Relaxed structures: Ca2Rh3P

One point defect at a time was put into Ca2Rh3P: P vacancy; Ca vacancy. The perfect cell has 24 atoms. Its lattice was held, and the atoms relaxed.

Ca2Rh3P (R-3m), relaxed in r2SCAN+SOC (our DFT code):
{"group": "R-3m", "cell": {"a": 5.488, "c": 11.534}, "sites": [["Ca", "6c", 0, 0, 0.3724], ["P", "3a", 0, 0, 0], ["Rh", "9d", 0, 0.5, 0.5]]}

Ca2Rh3P (R-3m), relaxed in OFR2 (VASP):
{"group": "R-3m", "cell": {"a": 5.454, "c": 11.533}, "sites": [["Ca", "6c", 0, 0, 0.3729], ["P", "3a", 0, 0, 0], ["Rh", "9d", 0, 0.5, 0.5]]}

A neutral P vacancy in Ca2Rh3P (R-3m), 24-atom cell, relaxed in r2SCAN (our DFT code):
{"group": "R-3m", "cell": {"a": 10.974, "c": 11.527}, "sites": [["Ca", "6c", 0, 0, 0.3798], ["Ca", "18h", 0.0074, 0.5037, 0.6295], ["P", "9e", 0, 0.5, 0], ["Rh", "18g", 0, 0.2509, 0.5], ["Rh", "18h", 0.0818, 0.1636, 0.1824]]}

A neutral P vacancy in Ca2Rh3P (R-3m), 24-atom cell, relaxed in PBEsol (VASP):
{"group": "R-3m", "cell": {"a": 10.904, "c": 11.445}, "sites": [["Ca", "6c", 0, 0, 0.3804], ["Ca", "18h", 0.0081, 0.504, 0.6288], ["P", "9e", 0, 0.5, 0], ["Rh", "18g", 0, 0.2508, 0.5], ["Rh", "18h", 0.0817, 0.1634, 0.1821]]}

A neutral P vacancy in Ca2Rh3P (R-3m), 24-atom cell, relaxed in r2SCAN+SOC (our DFT code):
{"group": "R-3m", "cell": {"a": 10.975, "c": 11.534}, "sites": [["Ca", "6c", 0, 0, 0.3799], ["Ca", "18h", 0.0074, 0.5037, 0.6294], ["P", "9e", 0, 0.5, 0], ["Rh", "18g", 0, 0.2509, 0.5], ["Rh", "18h", 0.0818, 0.1636, 0.1824]]}

A neutral P vacancy in Ca2Rh3P (R-3m), 24-atom cell, relaxed in OFR2 (VASP):
{"group": "R-3m", "cell": {"a": 10.909, "c": 11.533}, "sites": [["Ca", "6c", 0, 0, 0.3801], ["Ca", "18h", 0.0078, 0.5039, 0.6288], ["P", "9e", 0, 0.5, 0], ["Rh", "18g", 0, 0.2509, 0.5], ["Rh", "18h", 0.0816, 0.1632, 0.1816]]}

A neutral Ca vacancy in Ca2Rh3P (R-3m), 24-atom cell, relaxed in r2SCAN (our DFT code):
{"group": "R3m", "cell": {"a": 10.974, "c": 11.527}, "sites": [["Ca", "3a", 0, 0, 0.5886], ["Ca", "9b", 0.1681, 0.3363, 0.7079], ["Ca", "9b", 0.1898, 0.3796, 0.9694], ["P", "3a", 0, 0, 0.0061], ["P", "9b", 0.174, 0.3479, 0.3369], ["Rh", "9b", 0.0839, 0.1678, 0.1548], ["Rh", "9b", 0.161, 0.0805, 0.8272], ["Rh", "18c", 0.0015, 0.2567, 0.5073]]}

A neutral Ca vacancy in Ca2Rh3P (R-3m), 24-atom cell, relaxed in PBEsol (VASP):
{"group": "R3m", "cell": {"a": 10.904, "c": 11.445}, "sites": [["Ca", "3a", 0, 0, 0.5878], ["Ca", "9b", 0.168, 0.336, 0.7081], ["Ca", "9b", 0.1827, 0.3654, 0.9675], ["P", "3a", 0, 0, 0.0044], ["P", "9b", 0.1709, 0.3418, 0.3358], ["Rh", "9b", 0.0831, 0.1663, 0.1616], ["Rh", "9b", 0.1619, 0.0809, 0.8277], ["Rh", "18c", 0.0015, 0.2563, 0.5055]]}

A neutral Ca vacancy in Ca2Rh3P (R-3m), 24-atom cell, relaxed in r2SCAN+SOC (our DFT code):
{"group": "R3m", "cell": {"a": 10.975, "c": 11.534}, "sites": [["Ca", "3a", 0, 0, 0.5888], ["Ca", "9b", 0.1681, 0.3363, 0.708], ["Ca", "9b", 0.19, 0.3801, 0.9694], ["P", "3a", 0, 0, 0.0059], ["P", "9b", 0.174, 0.3481, 0.3368], ["Rh", "9b", 0.0839, 0.1678, 0.1545], ["Rh", "9b", 0.161, 0.0805, 0.8272], ["Rh", "18c", 0.0016, 0.2568, 0.5074]]}

A neutral Ca vacancy in Ca2Rh3P (R-3m), 24-atom cell, relaxed in OFR2 (VASP):
{"group": "R3m", "cell": {"a": 10.909, "c": 11.533}, "sites": [["Ca", "3a", 0, 0, 0.5891], ["Ca", "9b", 0.168, 0.3361, 0.7083], ["Ca", "9b", 0.1879, 0.3758, 0.9685], ["P", "3a", 0, 0, 0.0054], ["P", "9b", 0.1731, 0.3462, 0.3367], ["Rh", "9b", 0.0838, 0.1676, 0.1561], ["Rh", "9b", 0.1613, 0.0806, 0.8275], ["Rh", "18c", 0.0016, 0.2567, 0.5068]]}
